Relaxed structures: ZrO2

In ZrO2, every O atom was replaced by S or Se. Each began in the structure of ZrO2, and the atoms and the lattice relaxed within its symmetry.

ZrS2 (P42/nmc), unstable to distortion according to a learned potential, relaxed in AM05 (Quantum ESPRESSO):
{"group": "P4_2/nmc", "origin": 2, "cell": {"a": 4.371, "c": 6.3}, "sites": [["S", "4d", 0.25, 0.25, 0.045], ["Zr", "2b", 0.25, 0.75, 0.75]]}
